Relaxed structures: YVO4

In YVO4, a fraction x of the V atoms was replaced by As. Every composition used one cell of 12 atoms with 2 of these sites, and the atoms and the lattice relaxed.

Y2VAsO8 (I-4m2), relaxed in r2SCAN (VASP):
{"group": "I-4m2", "cell": {"a": 7.101, "c": 6.307}, "sites": [["As", "2b", 0, 0, 0.5], ["O", "8i", 0, 0.1818, 0.3257], ["O", "8i", 0, 0.3159, 0.9249], ["V", "2d", 0, 0.5, 0.75], ["Y", "2a", 0, 0, 0], ["Y", "2c", 0, 0.5, 0.25]]}
